Relaxed structures: Y3In3Ga2N8

One point defect at a time was put into Y3In3Ga2N8: N vacancy (site 5 of 8); Y-on-In antisite (site 1 of 3); In vacancy (site 3 of 3). The perfect cell has 32 atoms. Its lattice was held, and the atoms relaxed.

Y3In3Ga2N8 (Pm), relaxed in r2SCAN:
{"group": "Pm", "cell": {"a": 6.12, "b": 3.569, "c": 11.368, "beta": 90.59}, "sites": [["Ga", "1a", 0.0063, 0, 0.7529], ["Ga", "1b", 0.4962, 0.5, 0.7579], ["In", "1a", 0.3346, 0, 0.9867], ["In", "1a", 0.9987, 0, 0.2504], ["In", "1b", 0.8273, 0.5, 0.5095], ["N", "1a", 0.0104, 0, 0.9201], ["N", "1a", 0.3242, 0, 0.1787], ["N", "1a", 0.336, 0, 0.712], ["N", "1a", 0.9874, 0, 0.4435], ["N", "1b", 0.4964, 0.5, 0.9279], ["N", "1b", 0.498, 0.5, 0.4442], ["N", "1b", 0.834, 0.5, 0.706], ["N", "1b", 0.8421, 0.5, 0.1844], ["Y", "1a", 0.3311, 0, 0.5127], ["Y", "1b", 0.4986, 0.5, 0.246], ["Y", "1b", 0.8453, 0.5, 0.9856]]}

Y3In3Ga2N8 (Pm), relaxed in PBEsol:
{"group": "Pm", "cell": {"a": 6.088, "b": 3.553, "c": 11.337, "beta": 90.64}, "sites": [["Ga", "1a", 0.0061, 0, 0.7524], ["Ga", "1b", 0.4963, 0.5, 0.7571], ["In", "1a", 0.3355, 0, 0.9873], ["In", "1a", 0.9988, 0, 0.2506], ["In", "1b", 0.8267, 0.5, 0.5095], ["N", "1a", 0.0101, 0, 0.9204], ["N", "1a", 0.3251, 0, 0.1791], ["N", "1a", 0.3361, 0, 0.7112], ["N", "1a", 0.9872, 0, 0.4435], ["N", "1b", 0.4965, 0.5, 0.4439], ["N", "1b", 0.4976, 0.5, 0.9279], ["N", "1b", 0.8337, 0.5, 0.7055], ["N", "1b", 0.8417, 0.5, 0.1843], ["Y", "1a", 0.3305, 0, 0.5125], ["Y", "1b", 0.4988, 0.5, 0.2466], ["Y", "1b", 0.8458, 0.5, 0.9865]]}

Y3In3Ga2N8 (Pm), relaxed in r2SCAN+D3(BJ):
{"group": "Pm", "cell": {"a": 6.098, "b": 3.557, "c": 11.335, "beta": 90.62}, "sites": [["Ga", "1a", 0.0061, 0, 0.7526], ["Ga", "1b", 0.4966, 0.5, 0.7577], ["In", "1a", 0.335, 0, 0.9866], ["In", "1a", 0.9987, 0, 0.2506], ["In", "1b", 0.8271, 0.5, 0.5096], ["N", "1a", 0.0105, 0, 0.9199], ["N", "1a", 0.3239, 0, 0.1785], ["N", "1a", 0.3363, 0, 0.7122], ["N", "1a", 0.987, 0, 0.4436], ["N", "1b", 0.4967, 0.5, 0.9278], ["N", "1b", 0.4977, 0.5, 0.4441], ["N", "1b", 0.8339, 0.5, 0.706], ["N", "1b", 0.8422, 0.5, 0.1846], ["Y", "1a", 0.3308, 0, 0.5128], ["Y", "1b", 0.4985, 0.5, 0.246], ["Y", "1b", 0.8456, 0.5, 0.9859]]}

A neutral N vacancy (site 5 of 8) in Y3In3Ga2N8 (Pm), 32-atom cell, relaxed in r2SCAN:
31
Lattice="-6.12 3.5685 -0.0313 6.12 3.5685 0.0313 -0.0587 3.5685 -11.3674" pbc="T T T"
Y -0.993 5.353 -11.24
In 2.087 7.04 -11.216
In -4.033 7.234 -11.247
Y -1.047 8.921 -11.089
N -3.126 5.353 -10.586
N 0.072 3.562 -10.499
N 0.072 7.144 -10.499
Ga -3.108 5.353 -8.657
Ga 0.01 3.598 -8.589
Ga 0.01 7.108 -8.589
Ga 2.996 5.353 -8.491
N -1.051 5.353 -8.054
N 2.019 7.117 -8.082
N -4.101 7.157 -8.113
N -1.072 8.921 -8.105
Y 1.964 3.557 -5.798
In -1.106 5.353 -5.814
In 5.025 5.353 -5.772
Y 1.964 7.149 -5.798
N -3.106 5.353 -5.055
N 3.003 5.353 -5.074
N -0.137 3.575 -5.031
N -0.137 7.131 -5.031
In -0.054 3.586 -2.818
Y -3.081 5.353 -2.79
Y 3.015 5.353 -2.801
In -0.054 7.12 -2.818
N -1.007 1.784 -2.117
N -4.168 3.568 -2.086
N 1.952 3.569 -2.055
N -0.998 5.353 -1.973

A neutral N vacancy (site 5 of 8) in Y3In3Ga2N8 (Pm), 32-atom cell, relaxed in PBEsol:
31
Lattice="-6.0878 3.5532 -0.0341 6.0878 3.5532 0.0341 -0.0638 3.5532 -11.337" pbc="T T T"
Y -0.986 5.33 -11.222
In 2.078 7.005 -11.189
In -4.01 7.208 -11.223
Y -1.052 8.883 -11.061
N -3.102 5.33 -10.564
N 0.065 3.544 -10.476
N 0.065 7.115 -10.476
Ga 0.001 3.581 -8.563
Ga -3.095 5.33 -8.632
Ga 0.001 7.079 -8.563
Ga 2.971 5.33 -8.462
N -4.084 7.124 -8.088
N 2.003 7.089 -8.053
N -1.072 8.883 -8.083
N -1.052 5.33 -8.028
Y 1.949 3.541 -5.782
In -1.104 5.33 -5.799
In 4.993 5.33 -5.755
Y 1.949 7.119 -5.782
N 2.975 5.33 -5.057
N -0.138 3.56 -5.016
N -3.1 5.33 -5.038
N -0.138 7.1 -5.016
In -0.053 3.571 -2.81
Y -3.06 5.33 -2.788
Y 2.997 5.33 -2.799
In -0.053 7.088 -2.81
N -1.007 1.777 -2.114
N -4.139 3.555 -2.083
N 1.948 3.552 -2.049
N -0.994 5.33 -1.957

A neutral N vacancy (site 5 of 8) in Y3In3Ga2N8 (Pm), 32-atom cell, relaxed in r2SCAN+D3(BJ):
31
Lattice="-6.0977 3.5572 -0.0326 6.0977 3.5572 0.0326 -0.0612 3.5572 -11.335" pbc="T T T"
Y -0.991 5.336 -11.21
In 2.082 7.012 -11.179
In -4.015 7.217 -11.211
Y -1.048 8.893 -11.055
N -3.117 5.336 -10.558
N 0.071 3.55 -10.468
N 0.071 7.121 -10.468
Ga 0.007 3.585 -8.563
Ga -3.099 5.336 -8.632
Ga 0.007 7.086 -8.563
Ga 2.982 5.336 -8.476
N -4.087 7.133 -8.095
N 2.011 7.095 -8.062
N -1.071 8.893 -8.084
N -1.05 5.336 -8.032
Y 1.954 3.546 -5.784
In -1.103 5.336 -5.8
In 5.004 5.336 -5.757
Y 1.954 7.126 -5.784
N 2.989 5.336 -5.058
N -0.14 3.564 -5.017
N -3.098 5.336 -5.042
N -0.14 7.108 -5.017
In -0.054 3.575 -2.81
Y -3.07 5.336 -2.784
Y 3.002 5.336 -2.791
In -0.054 7.096 -2.81
N -1.004 1.779 -2.113
N -4.154 3.558 -2.075
N 1.944 3.556 -2.042
N -0.994 5.336 -1.965

A neutral Y-on-In antisite (site 1 of 3) in Y3In3Ga2N8 (Pm), 32-atom cell, relaxed in r2SCAN:
32
Lattice="-6.12 3.5685 -0.0313 6.12 3.5685 0.0313 -0.0587 3.5685 -11.3674" pbc="T T T"
Y -1.027 5.338 -11.174
In -4.142 7.137 -11.236
In 1.988 7.137 -11.208
Y -1.027 8.936 -11.174
N -3.162 5.353 -10.559
N 2.958 5.353 -10.527
N 0.002 7.137 -10.481
N 0.011 3.569 -10.442
Ga -3.143 5.352 -8.635
Ga 2.977 5.354 -8.603
Ga -0.013 7.137 -8.575
Ga -0.005 3.569 -8.545
N -1.07 5.362 -8.054
N -4.104 7.137 -8.132
N 2 7.137 -8.072
N -1.07 8.912 -8.054
Y 2.049 3.569 -5.853
In -1.076 5.354 -5.828
In 5.044 5.351 -5.797
Y 1.998 7.137 -5.8
N -0.059 3.569 -5.15
N -3.079 5.346 -5.051
N 3.041 5.359 -5.02
N -0.106 7.137 -5.029
Y -0.015 3.569 -2.867
Y 3.052 5.345 -2.76
Y -3.068 5.361 -2.792
In -0.036 7.137 -2.823
N -0.99 1.764 -2.057
N -4.147 3.569 -2.054
N -0.99 5.373 -2.057
N 2.01 3.569 -2.011

A neutral Y-on-In antisite (site 1 of 3) in Y3In3Ga2N8 (Pm), 32-atom cell, relaxed in PBEsol:
32
Lattice="-6.0878 3.5532 -0.0341 6.0878 3.5532 0.0341 -0.0638 3.5532 -11.337" pbc="T T T"
Y -1.024 5.314 -11.157
In -4.12 7.106 -11.214
In 1.975 7.106 -11.187
Y -1.024 8.898 -11.157
N -3.144 5.329 -10.533
N 2.944 5.331 -10.498
N -0.006 7.106 -10.457
N 0.004 3.553 -10.417
Ga -3.128 5.328 -8.605
Ga 2.959 5.332 -8.571
Ga -0.01 3.553 -8.516
Ga -0.018 7.106 -8.548
N -4.085 7.106 -8.105
N -1.07 5.338 -8.027
N 1.986 7.106 -8.041
N -1.07 8.875 -8.027
Y 2.036 3.553 -5.834
In -1.074 5.33 -5.809
In 5.014 5.329 -5.775
Y 1.981 7.106 -5.781
N -0.057 3.553 -5.132
N -3.074 5.323 -5.034
N 3.014 5.337 -5
N -0.108 7.106 -5.014
Y -0.016 3.553 -2.864
Y -3.054 5.337 -2.791
Y 3.034 5.322 -2.757
In -0.037 7.106 -2.818
N -0.987 1.761 -2.054
N -4.122 3.553 -2.054
N -0.987 5.346 -2.054
N 1.998 3.553 -2.014

A neutral Y-on-In antisite (site 1 of 3) in Y3In3Ga2N8 (Pm), 32-atom cell, relaxed in r2SCAN+D3(BJ):
32
Lattice="-6.0977 3.5572 -0.0326 6.0977 3.5572 0.0326 -0.0612 3.5572 -11.335" pbc="T T T"
In -4.128 7.114 -11.204
In 1.98 7.114 -11.175
Y -1.024 5.321 -11.143
Y -1.024 8.908 -11.143
N -3.152 5.336 -10.529
N 2.946 5.336 -10.496
N 0.009 3.557 -10.409
N 0 7.114 -10.448
Ga -3.131 5.334 -8.609
Ga 2.966 5.337 -8.576
Ga -0.008 3.557 -8.517
Ga -0.016 7.114 -8.548
N -4.09 7.114 -8.112
N 1.992 7.114 -8.05
N -1.069 5.345 -8.032
N -1.069 8.884 -8.032
Y 2.042 3.557 -5.838
In -1.074 5.337 -5.813
In 5.024 5.334 -5.781
Y 1.988 7.114 -5.784
N -0.061 3.557 -5.14
N -3.07 5.329 -5.036
N 3.028 5.343 -5.003
N -0.11 7.114 -5.015
Y -0.015 3.557 -2.863
Y -3.059 5.343 -2.784
Y 3.039 5.328 -2.751
In -0.037 7.114 -2.817
N -0.986 1.758 -2.052
N -0.986 5.356 -2.052
N -4.135 3.557 -2.047
N 2.001 3.557 -2.003

A neutral In vacancy (site 3 of 3) in Y3In3Ga2N8 (Pm), 32-atom cell, spin-polarized, relaxed in r2SCAN:
31
Lattice="-6.12 3.5685 -0.0313 6.12 3.5685 0.0313 -0.0587 3.5685 -11.3674" pbc="T T T"
Y -1.018 5.353 -11.223
In -4.138 7.129 -11.244
In 1.982 7.145 -11.213
Y -1.029 8.921 -11.197
N -3.141 5.353 -10.569
N -0.003 3.574 -10.465
N 2.955 5.353 -10.549
N -0.003 7.132 -10.465
Ga -3.143 5.353 -8.656
Ga 0.001 3.606 -8.569
Ga 2.945 5.353 -8.629
Ga 0.001 7.099 -8.569
N -1.069 8.921 -8.26
N -4.115 7.142 -8.156
N 2.005 7.132 -8.125
N -1.061 5.353 -8.032
Y 2.042 3.558 -5.85
Y 2.042 7.148 -5.85
In -1.117 5.353 -5.805
N -3.089 5.353 -5.038
N 2.851 5.353 -4.989
N 0.024 3.785 -4.925
N 0.024 6.921 -4.925
In -0.015 3.581 -2.791
Y -3.088 5.353 -2.795
Y 3.047 5.353 -2.803
In -0.015 7.125 -2.791
N -0.96 1.784 -2.094
N -0.996 5.353 -2.05
N -4.134 3.563 -2.029
N 1.986 3.574 -1.998

A neutral In vacancy (site 3 of 3) in Y3In3Ga2N8 (Pm), 32-atom cell, spin-polarized, relaxed in PBEsol (doubtful):
31
Lattice="-6.0878 3.5532 -0.0341 6.0878 3.5532 0.0341 -0.0638 3.5532 -11.337" pbc="T T T"
Y -1.015 5.33 -11.203
In -4.121 7.093 -11.223
In 1.966 7.12 -11.189
Y -1.039 8.883 -11.152
N -3.123 5.33 -10.542
N 2.921 5.33 -10.523
N -0.012 3.562 -10.441
N -0.012 7.098 -10.441
Ga -3.13 5.33 -8.621
Ga 2.933 5.33 -8.594
Ga -0.019 3.573 -8.536
Ga -0.019 7.087 -8.536
N -1.076 8.883 -8.258
N -4.103 7.106 -8.127
N 1.985 7.107 -8.093
N -1.073 5.33 -8.006
Y 2.032 3.544 -5.832
In -1.113 5.33 -5.789
Y 2.032 7.115 -5.832
N -3.085 5.33 -5.014
N 2.874 5.33 -4.983
N 0.042 3.785 -4.913
N 0.042 6.874 -4.913
In -0.019 3.573 -2.796
Y -3.075 5.33 -2.786
Y 3.037 5.33 -2.803
In -0.019 7.087 -2.796
N -0.956 1.777 -2.093
N -4.11 3.541 -2.033
N 1.978 3.565 -1.999
N -0.999 5.33 -2.03

A neutral In vacancy (site 3 of 3) in Y3In3Ga2N8 (Pm), 32-atom cell, spin-polarized, relaxed in r2SCAN+D3(BJ):
31
Lattice="-6.0977 3.5572 -0.0326 6.0977 3.5572 0.0326 -0.0612 3.5572 -11.335" pbc="T T T"
Y -1.013 5.336 -11.19
In -4.124 7.106 -11.211
In 1.974 7.123 -11.178
Y -1.027 8.893 -11.17
N -3.131 5.336 -10.539
N 2.944 5.336 -10.516
N -0.006 3.56 -10.429
N -0.006 7.112 -10.429
Ga -3.131 5.336 -8.63
Ga 2.937 5.336 -8.598
Ga -0.003 3.592 -8.538
Ga -0.003 7.08 -8.538
N -1.067 8.893 -8.224
N -4.099 7.118 -8.135
N 1.998 7.111 -8.103
N -1.061 5.336 -8.01
Y 2.031 3.546 -5.836
In -1.118 5.336 -5.793
Y 2.032 7.125 -5.836
N -3.082 5.336 -5.023
N 2.851 5.336 -4.981
N 0.014 3.763 -4.919
N 0.014 6.908 -4.919
In -0.016 3.568 -2.787
Y -3.079 5.336 -2.788
Y 3.039 5.336 -2.797
In -0.016 7.103 -2.787
N -0.955 1.779 -2.087
N -0.992 5.336 -2.051
N -4.121 3.549 -2.023
N 1.977 3.565 -1.991
